Relaxed structures: AgInGeS4

In AgInGeS4, a fraction x of the S atoms was replaced by Te. Every composition used one cell of 7 atoms with 4 of these sites, and the atoms and the lattice relaxed.

AgInGeS4 (I-4), relaxed in PBEsol (our DFT code):
{"group": "I-4", "cell": {"a": 5.777, "c": 10.01}, "sites": [["Ag", "2a", 0, 0, 0], ["Ge", "2d", 0, 0.5, 0.75], ["In", "2b", 0, 0, 0.5], ["S", "8g", 0.2374, 0.2599, 0.6416]]}

AgInGeS4 (I-4), relaxed in MS-B86bl (VASP):
{"group": "I-4", "cell": {"a": 5.991, "c": 10.037}, "sites": [["Ag", "2a", 0, 0, 0], ["Ge", "2d", 0, 0.5, 0.75], ["In", "2b", 0, 0, 0.5], ["S", "8g", 0.2227, 0.268, 0.6378]]}

AgInGeS4 (I-4), relaxed in PBEsol+D3 (SIESTA):
{"group": "I-4", "cell": {"a": 5.635, "c": 10.111}, "sites": [["Ag", "2a", 0, 0, 0], ["Ge", "2d", 0, 0.5, 0.75], ["In", "2b", 0, 0, 0.5], ["S", "8g", 0.2489, 0.7501, 0.3538]]}

AgInGeTeS3 (P1), relaxed in r2SCAN (our DFT code):
7
Lattice="-3.2865 2.9792 5.2299 3.0091 -3.1121 5.147 3.1606 2.9855 -5.3073" pbc="T T T"
Te 4.568 1.334 -1.726
S 1.39 4.364 -1.424
Ag 0.041 -0.036 0.084
S 1.735 1.365 1.366
Ge 3.083 -0.038 2.468
In -0.169 -0.031 5.194
S 1.157 1.571 6.572

AgInGeTe2S2 (C2), relaxed in r2SCAN (our DFT code):
{"group": "C2", "cell": {"a": 8.481, "b": 10.779, "c": 6.048, "beta": 131.84}, "sites": [["Ag", "2a", 0, 0.0153, 0], ["Ge", "2b", 0, 0.7392, 0.5], ["In", "2a", 0, 0.5049, 0], ["S", "4c", 0.2108, 0.6377, 0.9356], ["Te", "4c", 0.2406, 0.3576, 0.5103]]}

AgInGeTe2S2 (C2), relaxed in MS-B86bl (VASP):
{"group": "C2", "cell": {"a": 8.551, "b": 10.923, "c": 6.125, "beta": 132.14}, "sites": [["Ag", "2a", 0, 0.0093, 0], ["Ge", "2b", 0, 0.7385, 0.5], ["In", "2a", 0, 0.5065, 0], ["S", "4c", 0.2099, 0.6366, 0.931], ["Te", "4c", 0.245, 0.3612, 0.5105]]}

AgInGeTe2S2 (C2), relaxed in PBEsol+D3 (SIESTA):
{"group": "C2", "cell": {"a": 8.164, "b": 10.722, "c": 5.825, "beta": 131.85}, "sites": [["Ag", "2a", 0, 0.017, 0], ["Ge", "2b", 0, 0.7405, 0.5], ["In", "2a", 0, 0.5024, 0], ["S", "4c", 0.2292, 0.6433, 0.9677], ["Te", "4c", 0.2258, 0.3518, 0.5192]]}

AgInGeTe3S (P1), relaxed in r2SCAN (our DFT code):
7
Lattice="-3.2173 3.119 5.5319 3.294 -3.2861 5.6728 3.0937 3.1617 -5.6281" pbc="T T T"
Te 4.751 1.447 -1.566
Te 1.658 1.45 1.596
Ge 3.314 -0.194 2.751
Te -1.561 1.598 4.002
In 0.103 0.016 5.629
Ag 3.054 2.917 5.64
S 1.444 1.564 7.104

AgInGeTe4 (I-4), relaxed in r2SCAN (our DFT code):
{"group": "I-4", "cell": {"a": 6.458, "c": 11.616}, "sites": [["Ag", "2a", 0, 0, 0], ["Ge", "2d", 0, 0.5, 0.75], ["In", "2b", 0, 0, 0.5], ["Te", "8g", 0.2474, 0.751, 0.8597]]}

AgInGeTe4 (I-4), relaxed in MS-B86bl (VASP):
{"group": "I-4", "cell": {"a": 6.501, "c": 11.677}, "sites": [["Ag", "2a", 0, 0, 0], ["Ge", "2d", 0, 0.5, 0.75], ["In", "2b", 0, 0, 0.5], ["Te", "8g", 0.2428, 0.7503, 0.8621]]}

AgInGeTe4 (I-4), relaxed in PBEsol+D3 (SIESTA):
{"group": "I-4", "cell": {"a": 6.179, "c": 11.669}, "sites": [["Ag", "2a", 0, 0, 0], ["Ge", "2d", 0, 0.5, 0.75], ["In", "2b", 0, 0, 0.5], ["Te", "8g", 0.2284, 0.2629, 0.1447]]}
